Crystal record: TaNiAl2 (P4/mmm)

The starting structure is a calculated one from the Alexandria database (agm003169292).

How was it computed?
r2SCAN: meta-GGA DFT (our DFT code), gave the structure
HSE06: hybrid DFT (our DFT code), relaxed for itself

Computing times, on virtual CPUs of a shared AMD EPYC server
Method | k-points | One run
r2SCAN (our DFT code) | 12×12×5 | 17 s on 1 CPU
r2SCAN (VASP) | 12×12×5 | not given
mBEEF (VASP) | 12×12×5 | not given
r2SCAN (our DFT code, second run) | 12×12×5 | 58 s on 1 CPU
HSE06 (our DFT code) | 10×10×4 | 35 s on 2 CPUs
HISS (our DFT code) | 10×10×4 | 37 s on 2 CPUs
PBEsol+DMFT (w2dynamics) | 20×20×8 | not given
One run is the wall time to compute the 4-atom cell from scratch, at fixed geometry with those k-points, plus any analysis of its bands, orbitals and charges, which differs between methods. DMFT's k-points and times are for primitive cells, which can have fewer atoms, and one run covers its bands and all the iterations of its loop.

The properties listed below are for a state with no moment on Ni. The plasma energy is the unscreened one, from the bands' slopes on the Fermi surface, which was sampled on a fine grid of its own, and not on the k-mesh. It is not the plasmon's energy, which is shifted by transitions between bands. Among metals that have been measured, Drude fits to optical data mostly come within 10% of such values for simple and noble metals. They are up to about 40% lower for transition metals and their compounds, and lower still for strongly correlated ones. The mean over directions is a root mean square. Spin-orbit coupling can matter with Ta: in tests on metals with 5d elements, it lowered the plasma energy by 5% typically and 17% at most. The product ρλ of resistivity and mean free path follows from the Fermi surface alone, which was sampled on a fine grid of its own, and not on the k-mesh. It assumes one mean free path λ for all electrons, and gives neither ρ nor λ by itself. The smaller it is, the less resistivity a thin film's or wire's surfaces add. As a guide to real films it is rough: among metals that have been measured, fits to resistivity against thickness match it for some, and are larger for most, at times tenfold. The mean over directions is a harmonic one. Spin-orbit coupling can matter with Ta: in tests on W and Pt, it raised ρλ by 10 to 25%. HSE06 tends to make a metal's bands too wide and its moments too large, so a GGA is often nearer to measurement.

Where are the atoms?
data_TaNiAl2
_symmetry_space_group_name_H-M 'P4/mmm'
_symmetry_Int_Tables_number 123
_cell_length_a 2.847
_cell_length_b 2.847
_cell_length_c 6.946
_cell_angle_alpha 90
_cell_angle_beta 90
_cell_angle_gamma 90
loop_
_atom_site_label
_atom_site_fract_x
_atom_site_fract_y
_atom_site_fract_z
Al1 0.5 0.5 0.2938
Ni1 0 0 0.5
Ta1 0 0 0

What does the calculation predict?
Formation energy (eV/atom): r2SCAN gives −0.495, HSE06 gives −0.535
Volume per atom (Å³): r2SCAN gives 14.07, HSE06 gives 14.10
Drude plasma energy (mean over directions), in eV: r2SCAN gives 4.74
Resistivity times mean free path, ρλ (mean over directions), in 10⁻¹⁶ Ω m²: r2SCAN gives 12.27

It has no band gap in r2SCAN, and the states at the Fermi level are mainly Ta d and Ni d. It has none in HSE06 or HISS either. The force field EAM has no result, as it relaxes the crystal to another structure. Dynamical mean-field theory (PBEsol+DMFT in w2dynamics; U = 8.5 eV and J = 0.93 eV on Ni d) describes the paramagnet at 600 K. Such results depend on U and J. The paramagnet is a Fermi liquid. It has a mass enhancement of 1.1 and no large unscreened d moment.

What is known of its stability?
At 0 K, PBEsol in our DFT code finds no imaginary vibration in a supercell of 200 atoms.